Relaxed structures: Na2ThSb2

Shear strain was applied to Na2ThSb2 between [1-100] and [11-20]. The strain is the decrease of the right angle between them, in hundredths of a radian. Indices refer to the conventional cell of the ordered crystal (P-3m1). Only the atoms relaxed in the strained cells.

Na2ThSb2 (P-3m1), relaxed in SOGGA11 (VASP):
{"group": "P-3m1", "cell": {"a": 4.808, "c": 8.143}, "sites": [["Na", "2d", "1/3", "2/3", 0.3783], ["Sb", "2d", "1/3", "2/3", 0.8054], ["Th", "1a", 0, 0, 0]]}

Na2ThSb2 (P-3m1), +0.75% shear strain between [1-100] and [11-20], relaxed in HSE06 (our DFT code):
{"group": "P-1", "cell": {"a": 4.739, "b": 4.755, "c": 8.053, "alpha": 90.0, "beta": 90.0, "gamma": 119.68}, "sites": [["Na", "2i", 0.3333, 0.6687, 0.6211], ["Sb", "2i", 0.3333, 0.6658, 0.2088], ["Th", "1a", 0, 0, 0]]}

Na2ThSb2 (P-3m1), +0.75% shear strain between [1-100] and [11-20], relaxed in PBEsol (our DFT code):
{"group": "P-1", "cell": {"a": 4.725, "b": 4.74, "c": 7.935, "alpha": 90.0, "beta": 90.0, "gamma": 119.68}, "sites": [["Na", "2i", 0.3333, 0.6688, 0.6224], ["Sb", "2i", 0.3333, 0.6657, 0.2059], ["Th", "1a", 0, 0, 0]]}

Na2ThSb2 (P-3m1), +0.75% shear strain between [1-100] and [11-20], relaxed in r2SCAN (our DFT code):
{"group": "P-1", "cell": {"a": 4.761, "b": 4.777, "c": 8.033, "alpha": 90.0, "beta": 90.0, "gamma": 119.68}, "sites": [["Na", "2i", 0.3333, 0.6686, 0.6211], ["Sb", "2i", 0.3333, 0.6659, 0.2097], ["Th", "1a", 0, 0, 0]]}

Na2ThSb2 (P-3m1), +0.75% shear strain between [1-100] and [11-20], relaxed in SOGGA11 (VASP):
{"group": "P-1", "cell": {"a": 4.783, "b": 4.798, "c": 8.136, "alpha": 90.0, "beta": 90.0, "gamma": 119.68}, "sites": [["Na", "2i", 0.3337, 0.6699, 0.6145], ["Sb", "2i", 0.3332, 0.6653, 0.1958], ["Th", "1a", 0, 0, 0]]}

Na2ThSb2 (P-3m1), +0.75% shear strain between [1-100] and [11-20], relaxed in r2SCAN+SOC (our DFT code):
{"group": "P-1", "cell": {"a": 4.756, "b": 4.772, "c": 8.039, "alpha": 90.0, "beta": 90.0, "gamma": 119.68}, "sites": [["Na", "2i", 0.3333, 0.6686, 0.6211], ["Sb", "2i", 0.3333, 0.6659, 0.21], ["Th", "1a", 0, 0, 0]]}

Na2ThSb2 (P-3m1), +1.5% shear strain between [1-100] and [11-20], relaxed in HSE06 (our DFT code):
{"group": "P-1", "cell": {"a": 4.724, "b": 4.755, "c": 8.053, "alpha": 90.0, "beta": 90.0, "gamma": 119.35}, "sites": [["Na", "2i", 0.3332, 0.6707, 0.6211], ["Sb", "2i", 0.3334, 0.665, 0.2088], ["Th", "1a", 0, 0, 0]]}

Na2ThSb2 (P-3m1), +1.5% shear strain between [1-100] and [11-20], relaxed in PBEsol (our DFT code):
{"group": "P-1", "cell": {"a": 4.71, "b": 4.741, "c": 7.935, "alpha": 90.0, "beta": 90.0, "gamma": 119.35}, "sites": [["Na", "2i", 0.3332, 0.671, 0.6224], ["Sb", "2i", 0.3334, 0.6647, 0.2059], ["Th", "1a", 0, 0, 0]]}

Na2ThSb2 (P-3m1), +1.5% shear strain between [1-100] and [11-20], relaxed in r2SCAN (our DFT code):
{"group": "P-1", "cell": {"a": 4.746, "b": 4.777, "c": 8.033, "alpha": 90.0, "beta": 90.0, "gamma": 119.35}, "sites": [["Na", "2i", 0.3332, 0.6706, 0.6211], ["Sb", "2i", 0.3334, 0.6651, 0.2097], ["Th", "1a", 0, 0, 0]]}

Na2ThSb2 (P-3m1), +1.5% shear strain between [1-100] and [11-20], relaxed in SOGGA11 (VASP):
{"group": "P-1", "cell": {"a": 4.767, "b": 4.798, "c": 8.136, "alpha": 90.0, "beta": 90.0, "gamma": 119.35}, "sites": [["Na", "2i", 0.3335, 0.6715, 0.6196], ["Sb", "2i", 0.3333, 0.6645, 0.1954], ["Th", "1a", 0, 0, 0]]}

Na2ThSb2 (P-3m1), +1.5% shear strain between [1-100] and [11-20], relaxed in r2SCAN+SOC (our DFT code):
{"group": "P-1", "cell": {"a": 4.741, "b": 4.772, "c": 8.039, "alpha": 90.0, "beta": 90.0, "gamma": 119.35}, "sites": [["Na", "2i", 0.3332, 0.6706, 0.621], ["Sb", "2i", 0.3334, 0.6651, 0.2101], ["Th", "1a", 0, 0, 0]]}

Na2ThSb2 (P-3m1), +2.25% shear strain between [1-100] and [11-20], relaxed in HSE06 (our DFT code):
{"group": "P-1", "cell": {"a": 4.708, "b": 4.755, "c": 8.053, "alpha": 90.0, "beta": 90.0, "gamma": 119.03}, "sites": [["Na", "2i", 0.3331, 0.6726, 0.621], ["Sb", "2i", 0.3335, 0.6642, 0.2088], ["Th", "1a", 0, 0, 0]]}

Na2ThSb2 (P-3m1), +2.25% shear strain between [1-100] and [11-20], relaxed in PBEsol (our DFT code):
{"group": "P-1", "cell": {"a": 4.694, "b": 4.741, "c": 7.935, "alpha": 90.0, "beta": 90.0, "gamma": 119.03}, "sites": [["Na", "2i", 0.3331, 0.6731, 0.6223], ["Sb", "2i", 0.3334, 0.6637, 0.2059], ["Th", "1a", 0, 0, 0]]}

Na2ThSb2 (P-3m1), +2.25% shear strain between [1-100] and [11-20], relaxed in r2SCAN (our DFT code):
{"group": "P-1", "cell": {"a": 4.73, "b": 4.777, "c": 8.033, "alpha": 90.0, "beta": 90.0, "gamma": 119.03}, "sites": [["Na", "2i", 0.3331, 0.6725, 0.621], ["Sb", "2i", 0.3334, 0.6644, 0.2097], ["Th", "1a", 0, 0, 0]]}

Na2ThSb2 (P-3m1), +2.25% shear strain between [1-100] and [11-20], relaxed in r2SCAN+SOC (our DFT code):
{"group": "P-1", "cell": {"a": 4.725, "b": 4.772, "c": 8.039, "alpha": 90.0, "beta": 90.0, "gamma": 119.03}, "sites": [["Na", "2i", 0.3331, 0.6725, 0.621], ["Sb", "2i", 0.3335, 0.6644, 0.2101], ["Th", "1a", 0, 0, 0]]}
